Relaxed structures: LaAgGa2Al

In LaAgGa2Al, every La atom was replaced by Y, Pr or Gd. Each began in the structure of LaAgGa2Al, and the atoms and the lattice relaxed within its symmetry.

LaAgGa2Al (I-4m2), relaxed in PBEsol+U (VASP):
{"group": "I-4m2", "cell": {"a": 4.25, "c": 11.004}, "sites": [["Ag", "2c", 0, 0.5, 0.25], ["Al", "2d", 0, 0.5, 0.75], ["Ga", "4e", 0, 0, 0.3879], ["La", "2a", 0, 0, 0]]}

LaAgGa2Al (I-4m2), relaxed in TM (VASP):
{"group": "I-4m2", "cell": {"a": 4.263, "c": 10.995}, "sites": [["Ag", "2c", 0, 0.5, 0.25], ["Al", "2d", 0, 0.5, 0.75], ["Ga", "4e", 0, 0, 0.3867], ["La", "2a", 0, 0, 0]]}

YAgGa2Al (I-4m2), relaxed in PBEsol+U (VASP):
{"group": "I-4m2", "cell": {"a": 4.097, "c": 11.029}, "sites": [["Ag", "2c", 0, 0.5, 0.25], ["Al", "2d", 0, 0.5, 0.75], ["Ga", "4e", 0, 0, 0.392], ["Y", "2a", 0, 0, 0]]}

YAgGa2Al (I-4m2), relaxed in TM (VASP):
{"group": "I-4m2", "cell": {"a": 4.1, "c": 11.036}, "sites": [["Ag", "2c", 0, 0.5, 0.25], ["Al", "2d", 0, 0.5, 0.75], ["Ga", "4e", 0, 0, 0.392], ["Y", "2a", 0, 0, 0]]}

YAgGa2Al (I-4m2), relaxed in r2SCAN (our DFT code):
{"group": "I-4m2", "cell": {"a": 4.136, "c": 11.069}, "sites": [["Ag", "2c", 0, 0.5, 0.25], ["Al", "2d", 0, 0.5, 0.75], ["Ga", "4e", 0, 0, 0.3916], ["Y", "2a", 0, 0, 0]]}

YAgGa2Al (I-4m2), relaxed in LDA (CP2K):
{"group": "I-4m2", "cell": {"a": 4.056, "c": 10.917}, "sites": [["Ag", "2c", 0, 0.5, 0.25], ["Al", "2d", 0, 0.5, 0.75], ["Ga", "4e", 0, 0, 0.3921], ["Y", "2a", 0, 0, 0]]}

PrAgGa2Al (I-4m2), spin-polarized, relaxed in r2SCAN (our DFT code):
{"group": "I-4m2", "cell": {"a": 4.257, "c": 11.086}, "sites": [["Ag", "2c", 0, 0.5, 0.25], ["Al", "2d", 0, 0.5, 0.75], ["Ga", "4e", 0, 0, 0.3885], ["Pr", "2a", 0, 0, 0]]}

GdAgGa2Al (I-4m2), spin-polarized, relaxed in PBEsol+U (VASP):
{"group": "I-4m2", "cell": {"a": 4.124, "c": 11.018}, "sites": [["Ag", "2c", 0, 0.5, 0.25], ["Al", "2d", 0, 0.5, 0.75], ["Ga", "4e", 0, 0, 0.3912], ["Gd", "2a", 0, 0, 0]]}

GdAgGa2Al (I-4m2), spin-polarized, relaxed in r2SCAN (our DFT code):
{"group": "I-4m2", "cell": {"a": 4.162, "c": 11.058}, "sites": [["Ag", "2c", 0, 0.5, 0.25], ["Al", "2d", 0, 0.5, 0.75], ["Ga", "4e", 0, 0, 0.3909], ["Gd", "2a", 0, 0, 0]]}

GdAgGa2Al (I-4m2), spin-polarized, relaxed in HSE06 (our DFT code):
{"group": "I-4m2", "cell": {"a": 4.175, "c": 11.126}, "sites": [["Ag", "2c", 0, 0.5, 0.25], ["Al", "2d", 0, 0.5, 0.75], ["Ga", "4e", 0, 0, 0.3911], ["Gd", "2a", 0, 0, 0]]}
